Relaxed structures: Y2TaNbO8

One point defect at a time was put into Y2TaNbO8: O vacancy (site 1 of 4); Y vacancy (site 1 of 2); O interstitial. The perfect cell has 24 atoms. Its lattice was held, and the atoms relaxed.

A neutral O vacancy (site 1 of 4) in Y2TaNbO8 (C2), 24-atom cell, relaxed in PBEsol:
23
Lattice="2.7691 -5.451 -2.6334 2.7691 5.451 -2.6334 4.5547 0 5.2668" pbc="T T T"
O 4.162 2.322 -3.483
Ta 5.295 1.104 -2.627
Y 2.754 4.016 -2.615
O 3.992 -2.287 -1.841
O 1.491 -0.33 -1.369
O 3.736 -5.117 -1.295
O 6.574 -0.319 -1.332
O 4.051 0.336 -1.347
O 3.892 3.174 -0.814
Y 5.03 -1.445 -0.036
Y 2.55 1.427 0.01
Y 7.568 1.436 0.018
Nb 5.069 4.34 0.026
O 3.702 -3.16 0.824
O 6.226 3.128 0.831
O 6.325 -5.135 1.318
O 8.47 -0.316 1.33
O 3.56 -0.344 1.379
O 6.11 -2.228 1.784
O 3.66 2.279 1.793
Nb 7.295 -1.121 2.653
Ta 4.802 1.085 2.666
O 6.02 2.263 3.435

A neutral Y vacancy (site 1 of 2) in Y2TaNbO8 (C2), 24-atom cell, spin-polarized, relaxed in PBEsol:
23
Lattice="2.7691 -5.451 -2.6334 2.7691 5.451 -2.6334 4.5547 0 5.2668" pbc="T T T"
O 4.08 2.296 -3.471
Ta 5.327 1.104 -2.669
Nb 2.769 -0.976 -2.633
Y 2.769 4.035 -2.633
O 3.757 -2.452 -1.937
O 6.346 2.3 -1.702
O 6.597 -0.231 -1.468
O 3.991 0.346 -1.492
O 3.763 -5.124 -1.342
O 1.521 -0.324 -1.311
O 3.866 3.158 -0.851
Y 2.583 1.403 0.008
Y 7.51 1.403 -0.009
Nb 5.046 4.315 0
O 6.227 3.158 0.851
O 6.33 -5.124 1.341
O 8.572 -0.324 1.311
O 3.496 -0.231 1.468
O 6.102 0.346 1.492
O 3.747 2.3 1.702
O 6.336 -2.452 1.937
Ta 4.766 1.104 2.669
O 6.013 2.296 3.471

A neutral O interstitial in Y2TaNbO8 (C2), 24-atom cell, relaxed in PBEsol:
25
Lattice="2.7691 -5.451 -2.6334 2.7691 5.451 -2.6334 4.5547 0 5.2668" pbc="T T T"
O 4.095 -0.313 -3.84
O 4.143 2.3 -3.398
Nb 2.833 -1.09 -2.566
Ta 5.327 1.126 -2.559
Y 2.834 4.034 -2.59
O 3.976 -2.257 -1.715
O 1.599 -0.303 -1.305
O 6.582 -0.263 -1.324
O 4.103 0.384 -1.274
O 3.836 -5.135 -1.214
O 3.993 3.166 -0.762
O 6.28 -3.204 -0.636
Y 7.704 1.368 -0.01
Nb 5.05 4.468 -0.021
Y 5.086 -1.387 0.072
Y 2.596 1.448 0.099
O 6.705 3.358 0.535
O 3.756 -3.144 0.851
O 6.423 -5.118 1.329
O 3.581 -0.265 1.351
O 6.109 0.43 1.386
O 5.594 3.186 1.462
O 6.212 -2.247 1.869
Ta 4.893 1.18 2.694
O 6.02 2.302 3.665
